Orthorhombic NiCu3Al2 from first principles

The starting structure is a calculated one from the Alexandria database (agm003199111).

Structure relaxed by r2SCAN in our DFT code. Relaxed separately: the hybrid HSE06 (our DFT code), PBEsol (our DFT code) and the machine-learned potential SevenNet-l3i5.

Computing times, on virtual CPUs of a shared AMD EPYC server
Method | k-points | One run
r2SCAN (our DFT code) | 11×11×11 | 2.1 min on 1 CPU
r2SCAN (VASP) | 11×11×11 | not given
PBEsol (our DFT code) | 11×11×11 | 58 s on 1 CPU
r2SCAN (our DFT code, second run) | 11×11×11 | 57 s on 1 CPU
HSE12s (our DFT code) | 9×9×9 | 37 s on 8 CPUs
HSE06 (our DFT code) | 9×9×9 | 32 s on 8 CPUs
SevenNet-l3i5 | n/a | under 1 s on 1 CPU
One run is the wall time to compute the 6-atom cell from scratch, at fixed geometry with those k-points, plus any analysis of its bands, orbitals and charges, which differs between methods.

The properties listed below are for a state with no moment on Ni. HSE06 tends to make a metal's bands too wide and its moments too large, so a GGA is often nearer to measurement. The density of states is a broadened average over interpolated bands, and can be 20% or more from the value at the Fermi level itself.

The crystal is orthorhombic (Cmmm). Its primitive cell in extended XYZ format, in Å:
6
Lattice="1.9093 -5.5733 0 1.9093 5.5733 0 0 0 3.4092" pbc="T T T"
Al 1.909 -3.834 1.705
Al 1.909 3.834 1.705
Ni 0 0 0
Cu 1.909 0 1.705
Cu 1.909 -1.868 0
Cu 1.909 1.868 0

At 0 K, r2SCAN finds no imaginary vibration at the zone centre.

Formation energy (eV/atom): r2SCAN gives −0.271, HSE06 gives −0.277, PBEsol gives −0.278, SevenNet-l3i5 gives −0.303
Volume per atom (Å³): r2SCAN gives 12.09, HSE06 gives 12.38, PBEsol gives 12.02, SevenNet-l3i5 gives 12.43
Bulk modulus (GPa): PBEsol gives 154, SevenNet-l3i5 gives 143
Density of states at E_F (states/eV per atom): r2SCAN gives 0.35, HSE06 gives 0.26, PBEsol gives 0.37
Highest phonon at Γ (cm⁻¹): r2SCAN gives 336, HSE06 gives 317, PBEsol gives 334, SevenNet-l3i5 gives 333

It has no band gap in r2SCAN. It has none in HSE12s or HSE06 either. The force field EAM disagrees on the bulk modulus, giving 83 GPa.